Relaxed structures: Si5CGe4

In Si5CGe4, one Ge atom in 12 (site 4 of 4) was replaced by P, As or Sb. All runs used one cell of 30 atoms, in which the atoms and the lattice relaxed.

Si5CGe4 (P1), relaxed in r2SCAN:
30
Lattice="1.4425 -3.741 -5.1193 -1.4423 -7.4809 5.1186 -9.8366 1.8705 -0.0282" pbc="T T T"
Ge -8.376 -1.871 -5.059
Ge -0.894 -3.741 -4.452
Ge -4.505 -1.871 -3.957
Si -6.816 -1.87 -3.267
Ge -1.402 -5.612 -3.025
Ge -1.402 -1.871 -3.025
C -3.302 -5.61 -2.318
C -3.302 -1.87 -2.318
Si -7.306 -3.74 -1.987
Si -7.306 0 -1.987
Si -3.597 -7.48 -1.365
Si -3.597 -3.74 -1.365
Si 0.285 -5.611 -1.304
Si 0.285 -1.87 -1.304
Si -5.695 -7.482 -0.286
Si -5.695 -3.741 -0.285
Si -5.695 0 -0.285
Ge -9.819 -5.611 0.06
Ge -9.819 -1.87 0.061
Ge -2.337 -7.482 0.667
Ge -2.337 -3.741 0.667
Ge -5.948 -5.611 1.162
Ge -5.948 -1.871 1.162
Si -8.259 -5.61 1.852
Si -8.259 -1.87 1.852
Ge -2.845 -5.611 2.094
C -4.745 -5.61 2.801
Si -8.748 -3.74 3.132
Si -5.04 -7.48 3.754
Si -1.157 -5.611 3.815

Si5CGe4 (P1), relaxed in PBEsol:
30
Lattice="1.438 -3.7287 -5.1064 -1.4377 -7.4558 5.1053 -9.8263 1.8643 -0.034" pbc="T T T"
Ge -8.371 -1.864 -5.039
Ge -0.907 -3.73 -4.454
Ge -4.492 -1.866 -3.945
Si -6.8 -1.863 -3.259
Ge -1.415 -5.594 -3.015
Ge -1.415 -1.866 -3.015
C -3.304 -5.591 -2.307
C -3.304 -1.863 -2.306
Si -7.301 -3.727 -1.976
Si -7.301 0.001 -1.976
Si -3.593 -7.455 -1.389
Si -3.593 -3.727 -1.389
Si 0.279 -5.592 -1.307
Si 0.279 -1.864 -1.306
Si -5.678 -7.457 -0.29
Si -5.678 -3.729 -0.29
Si -5.678 -0.001 -0.289
Ge -9.809 -5.592 0.066
Ge -9.809 -1.864 0.067
Ge -2.345 -7.458 0.652
Ge -2.345 -3.729 0.652
Ge -5.93 -5.593 1.161
Ge -5.93 -1.865 1.161
Si -8.238 -5.591 1.846
Si -8.238 -1.863 1.847
Ge -2.852 -5.594 2.091
C -4.742 -5.59 2.799
Si -8.739 -3.727 3.13
Si -5.03 -7.454 3.717
Si -1.159 -5.592 3.799

Si5CGe4 (P1), relaxed in HSE06:
30
Lattice="1.4429 -3.7347 -5.121 -1.4429 -7.4689 5.1207 -9.8351 1.8673 -0.0271" pbc="T T T"
Ge -8.371 -1.868 -5.058
Ge -0.895 -3.735 -4.454
Ge -4.499 -1.868 -3.954
Si -6.811 -1.867 -3.264
Ge -1.409 -5.602 -3.025
Ge -1.409 -1.868 -3.025
C -3.303 -5.602 -2.319
C -3.303 -1.867 -2.319
Si -7.306 -3.734 -1.986
Si -7.306 0 -1.986
Si -3.598 -7.469 -1.368
Si -3.598 -3.734 -1.368
Si 0.284 -5.602 -1.306
Si 0.284 -1.867 -1.306
Si -5.694 -7.469 -0.287
Si -5.694 -3.735 -0.287
Si -5.694 0 -0.287
Ge -9.814 -5.602 0.062
Ge -9.814 -1.867 0.063
Ge -2.337 -7.469 0.667
Ge -2.337 -3.735 0.667
Ge -5.942 -5.602 1.166
Ge -5.942 -1.868 1.167
Si -8.254 -5.602 1.857
Si -8.254 -1.867 1.857
Ge -2.851 -5.602 2.095
C -4.746 -5.601 2.802
Si -8.749 -3.734 3.135
Si -5.041 -7.469 3.753
Si -1.159 -5.602 3.815

P substituting for Ge (site 4 of 4) in Si5CGe4 (P1), 1 in 12, relaxed in r2SCAN (doubtful: the cells may differ in a second way, such as a distortion that only some of them made, so their differences needn't come from the stated change):
30
Lattice="1.4309 -3.8764 -5.092 -1.4186 -7.5868 4.9718 -9.7628 1.9205 -0.0166" pbc="T T T"
Ge -8.297 -2.014 -5.035
Ge -0.899 -3.86 -4.528
Ge -4.44 -1.959 -4.001
Si -6.731 -1.979 -3.24
Ge -1.398 -1.954 -3.095
Ge -1.391 -5.66 -3.016
C -3.28 -5.456 -2.28
C -3.291 -2.006 -2.325
Si -7.24 -0.06 -2.005
Si -7.22 -3.84 -1.899
Si -3.566 -7.139 -1.372
Si -3.57 -3.733 -1.363
Si 0.285 -5.695 -1.289
Si 0.27 -1.941 -1.342
Si -5.65 -7.542 -0.372
Si -5.629 -0.026 -0.33
Ge -9.668 -5.755 -0.053
Si -5.628 -3.855 -0.136
Ge -9.788 -1.877 0.08
Ge -2.255 -7.578 0.558
Ge -2.394 -3.765 0.723
P -5.886 -5.834 1.134
Ge -5.917 -1.84 1.19
Si -8.134 -5.718 1.769
Si -8.217 -1.836 1.859
Ge -2.879 -5.76 2.02
C -4.74 -6.267 2.428
Si -8.667 -3.797 3.003
Si -4.998 -7.799 3.484
Si -1.14 -5.73 3.71

P substituting for Ge (site 4 of 4) in Si5CGe4 (P1), 1 in 12, relaxed in PBEsol (doubtful: this method may have relaxed the cell to another structure than the given one):
30
Lattice="1.4232 -3.7727 -5.0341 -1.4217 -7.5334 5.026 -9.7642 1.8855 -0.044" pbc="T T T"
Ge -8.326 -1.912 -4.969
Ge -0.934 -3.763 -4.441
Ge -4.459 -1.899 -3.899
Si -6.747 -1.915 -3.196
Ge -1.417 -5.625 -2.996
Ge -1.423 -1.907 -2.994
C -3.288 -5.601 -2.255
C -3.302 -1.936 -2.261
Si -7.225 -0.01 -1.972
Si -7.249 -3.788 -1.907
Si -3.574 -7.439 -1.438
Si -3.562 -3.785 -1.388
Si 0.265 -5.638 -1.283
Si 0.286 -1.876 -1.308
Si -5.614 -0.011 -0.299
Si -5.622 -7.478 -0.222
Si -5.625 -3.81 -0.208
Ge -9.722 -5.65 0.037
Ge -9.743 -1.866 0.048
Ge -2.344 -7.553 0.622
Ge -2.34 -3.751 0.653
P -5.886 -5.649 1.167
Ge -5.893 -1.873 1.158
Si -8.126 -5.638 1.824
Si -8.187 -1.867 1.828
Ge -2.859 -5.657 2.021
C -4.797 -5.678 2.669
Si -8.657 -3.743 3.095
Si -5.002 -7.597 3.56
Si -1.159 -5.677 3.752

P substituting for Ge (site 4 of 4) in Si5CGe4 (P1), 1 in 12, relaxed in HSE06 (doubtful: the cells may differ in a second way, such as a distortion that only some of them made, so their differences needn't come from the stated change):
30
Lattice="1.43 -3.8751 -5.0889 -1.4176 -7.5826 4.9674 -9.7573 1.9197 -0.0165" pbc="T T T"
Ge -8.29 -2.016 -5.029
Ge -0.902 -3.86 -4.531
Ge -4.431 -1.959 -3.997
Si -6.723 -1.98 -3.235
Ge -1.406 -1.956 -3.095
Ge -1.398 -5.656 -3.011
C -3.278 -5.448 -2.278
C -3.29 -2.008 -2.325
Si -7.236 -0.062 -2.003
Si -7.216 -3.838 -1.892
Si -3.562 -7.125 -1.375
Si -3.569 -3.727 -1.364
Si 0.284 -5.691 -1.288
Si 0.268 -1.941 -1.345
Si -5.648 -7.536 -0.374
Si -5.623 -0.028 -0.332
Ge -9.655 -5.756 -0.058
Si -5.622 -3.855 -0.13
Ge -9.781 -1.874 0.084
Ge -2.249 -7.577 0.555
Ge -2.397 -3.762 0.725
P -5.883 -5.831 1.131
Ge -5.908 -1.838 1.196
Si -8.122 -5.718 1.766
Si -8.209 -1.834 1.864
Ge -2.889 -5.76 2.015
C -4.745 -6.258 2.427
Si -8.66 -3.797 2.997
Si -4.997 -7.797 3.471
Si -1.14 -5.731 3.699

As substituting for Ge (site 4 of 4) in Si5CGe4 (P1), 1 in 12, relaxed in r2SCAN:
30
Lattice="1.4321 -3.789 -5.0716 -1.4315 -7.5746 5.0694 -9.8118 1.8946 -0.0409" pbc="T T T"
Ge -8.367 -1.909 -5.019
Ge -0.918 -3.787 -4.433
Ge -4.486 -1.911 -3.916
Si -6.795 -1.906 -3.237
Ge -1.408 -5.668 -3.009
Ge -1.408 -1.906 -3.011
C -3.298 -5.652 -2.28
C -3.299 -1.923 -2.284
Si -7.292 -3.794 -1.962
Si -7.27 -0.02 -1.968
Si -3.57 -7.507 -1.412
Si -3.564 -3.8 -1.393
Si 0.275 -5.67 -1.284
Si 0.287 -1.892 -1.296
Si -5.651 -7.594 -0.279
Si -5.657 -3.756 -0.279
Si -5.647 -0.008 -0.286
Ge -9.8 -5.678 0.031
Ge -9.8 -1.884 0.047
Ge -2.354 -7.582 0.654
Ge -2.349 -3.778 0.665
As -5.944 -5.676 1.138
Ge -5.929 -1.879 1.167
Si -8.238 -1.883 1.833
Si -8.267 -5.68 1.853
Ge -2.839 -5.681 2.054
C -4.751 -5.693 2.765
Si -8.718 -3.763 3.107
Si -5.011 -7.629 3.651
Si -1.159 -5.697 3.794

As substituting for Ge (site 4 of 4) in Si5CGe4 (P1), 1 in 12, relaxed in PBEsol:
30
Lattice="1.4274 -3.7767 -5.0575 -1.4268 -7.552 5.0568 -9.7965 1.8887 -0.0458" pbc="T T T"
Ge -8.356 -1.904 -4.998
Ge -0.93 -3.772 -4.433
Ge -4.472 -1.906 -3.902
Si -6.777 -1.902 -3.224
Ge -1.418 -5.648 -3.002
Ge -1.417 -1.901 -3
C -3.296 -5.637 -2.268
C -3.298 -1.918 -2.271
Si -7.26 -0.021 -1.957
Si -7.284 -3.784 -1.949
Si -3.562 -7.497 -1.435
Si -3.555 -3.788 -1.41
Si 0.266 -5.651 -1.284
Si 0.281 -1.885 -1.296
Si -5.631 -7.575 -0.28
Si -5.637 -3.742 -0.282
Si -5.627 -0.007 -0.29
Ge -9.785 -5.66 0.035
Ge -9.784 -1.877 0.052
Ge -2.362 -7.563 0.643
Ge -2.353 -3.766 0.655
As -5.928 -5.657 1.134
Ge -5.909 -1.872 1.167
Si -8.215 -1.877 1.83
Si -8.246 -5.662 1.852
Ge -2.846 -5.664 2.048
C -4.75 -5.67 2.759
Si -8.704 -3.75 3.105
Si -4.999 -7.598 3.616
Si -1.163 -5.682 3.781

As substituting for Ge (site 4 of 4) in Si5CGe4 (P1), 1 in 12, relaxed in HSE06:
30
Lattice="1.4309 -3.785 -5.0681 -1.4302 -7.5665 5.0659 -9.8044 1.8926 -0.0412" pbc="T T T"
Ge -8.359 -1.908 -5.012
Ge -0.922 -3.782 -4.436
Ge -4.477 -1.91 -3.909
Si -6.786 -1.905 -3.231
Ge -1.416 -5.66 -3.006
Ge -1.416 -1.905 -3.008
C -3.298 -5.644 -2.277
C -3.299 -1.923 -2.281
Si -7.286 -3.79 -1.956
Si -7.263 -0.02 -1.964
Si -3.568 -7.502 -1.423
Si -3.561 -3.795 -1.399
Si 0.273 -5.663 -1.285
Si 0.286 -1.889 -1.298
Si -5.643 -7.585 -0.277
Si -5.649 -3.753 -0.276
Si -5.639 -0.008 -0.288
Ge -9.79 -5.672 0.033
Ge -9.791 -1.881 0.051
Ge -2.356 -7.576 0.649
Ge -2.35 -3.774 0.663
As -5.935 -5.671 1.14
Ge -5.918 -1.876 1.171
Si -8.227 -1.88 1.836
Si -8.252 -5.674 1.854
Ge -2.848 -5.676 2.053
C -4.755 -5.686 2.759
Si -8.709 -3.759 3.107
Si -5.009 -7.619 3.636
Si -1.159 -5.692 3.788

Sb substituting for Ge (site 4 of 4) in Si5CGe4 (P1), 1 in 12, relaxed in r2SCAN:
30
Lattice="1.4387 -3.8074 -5.1062 -1.4391 -7.6169 5.1077 -9.8639 1.9038 -0.0431" pbc="T T T"
Ge -8.415 -1.911 -5.065
Ge -0.914 -3.816 -4.433
Ge -4.509 -1.934 -3.936
Si -6.842 -1.899 -3.279
Ge -1.411 -5.705 -3.015
Ge -1.404 -1.909 -3.031
C -3.311 -5.69 -2.299
C -3.297 -1.913 -2.307
Si -7.343 -3.794 -2.013
Si -7.331 -0.037 -1.957
Si -3.556 -7.587 -1.414
Si -3.56 -3.793 -1.419
Si 0.277 -5.698 -1.282
Si 0.276 -1.914 -1.283
Si -5.665 -7.75 -0.37
Si -5.674 -3.667 -0.371
Si -5.673 -0.005 -0.283
Ge -0.035 -7.611 0.062
Ge -9.868 -1.902 0.058
Ge -2.383 -7.613 0.675
Ge -2.372 -3.801 0.677
Sb -5.986 -5.711 1.118
Ge -5.957 -1.871 1.177
Si -8.283 -1.895 1.842
Si -8.448 -5.728 1.886
Ge -2.816 -5.711 2.091
C -4.688 -5.73 2.875
Si -8.786 -3.787 3.115
Si -5.011 -7.666 3.718
Si -1.158 -5.717 3.834

Sb substituting for Ge (site 4 of 4) in Si5CGe4 (P1), 1 in 12, relaxed in PBEsol:
30
Lattice="1.4341 -3.7942 -5.0933 -1.4343 -7.5907 5.095 -9.8469 1.8973 -0.0474" pbc="T T T"
Ge -8.401 -1.905 -5.046
Ge -0.924 -3.801 -4.431
Ge -4.492 -1.927 -3.919
Si -6.821 -1.892 -3.268
Ge -1.419 -5.684 -3.007
Ge -1.41 -1.901 -3.022
C -3.309 -5.673 -2.287
C -3.293 -1.904 -2.294
Si -7.335 -3.781 -2.004
Si -7.318 -0.041 -1.941
Si -3.546 -7.566 -1.436
Si -3.549 -3.783 -1.438
Si 0.269 -5.677 -1.282
Si 0.271 -1.908 -1.281
Si -5.644 -7.731 -0.376
Si -5.654 -3.648 -0.378
Si -5.649 -0.003 -0.283
Ge -0.036 -7.586 0.068
Ge -9.853 -1.895 0.065
Ge -2.39 -7.588 0.662
Ge -2.38 -3.787 0.667
Sb -5.972 -5.691 1.108
Ge -5.935 -1.864 1.178
Si -8.258 -1.888 1.838
Si -8.429 -5.711 1.887
Ge -2.823 -5.692 2.084
C -4.686 -5.711 2.87
Si -8.772 -3.77 3.111
Si -4.997 -7.632 3.686
Si -1.161 -5.699 3.82

Sb substituting for Ge (site 4 of 4) in Si5CGe4 (P1), 1 in 12, relaxed in HSE06:
30
Lattice="1.4373 -3.8027 -5.1029 -1.4377 -7.6071 5.1041 -9.8558 1.9013 -0.0435" pbc="T T T"
Ge -8.406 -1.909 -5.058
Ge -0.917 -3.811 -4.434
Ge -4.498 -1.931 -3.929
Si -6.831 -1.897 -3.274
Ge -1.419 -5.697 -3.012
Ge -1.411 -1.907 -3.028
C -3.311 -5.682 -2.296
C -3.297 -1.911 -2.304
Si -7.337 -3.79 -2.008
Si -7.323 -0.038 -1.953
Si -3.554 -7.576 -1.424
Si -3.558 -3.79 -1.426
Si 0.275 -5.69 -1.283
Si 0.276 -1.912 -1.285
Si -5.657 -7.738 -0.369
Si -5.667 -3.665 -0.369
Si -5.664 -0.004 -0.283
Ge -0.032 -7.602 0.064
Ge -9.859 -1.899 0.061
Ge -2.385 -7.604 0.67
Ge -2.375 -3.796 0.674
Sb -5.976 -5.704 1.118
Ge -5.945 -1.869 1.181
Si -8.272 -1.893 1.843
Si -8.431 -5.721 1.887
Ge -2.825 -5.704 2.091
C -4.692 -5.722 2.868
Si -8.777 -3.781 3.115
Si -5.008 -7.655 3.705
Si -1.158 -5.71 3.829
